Relaxed structures: AlSb

A uniaxial stress strained AlSb along [001]. Positive strain is tensile. The atoms and the rest of the lattice relaxed, so that the only stress is the imposed one.

AlSb (F-43m), -3% uniaxial strain along [001], relaxed in PBEsol (Quantum ESPRESSO):
{"group": "I-4m2", "cell": {"a": 4.398, "c": 5.97}, "sites": [["Al", "2a", 0, 0, 0], ["Sb", "2d", 0, 0.5, 0.75]]}
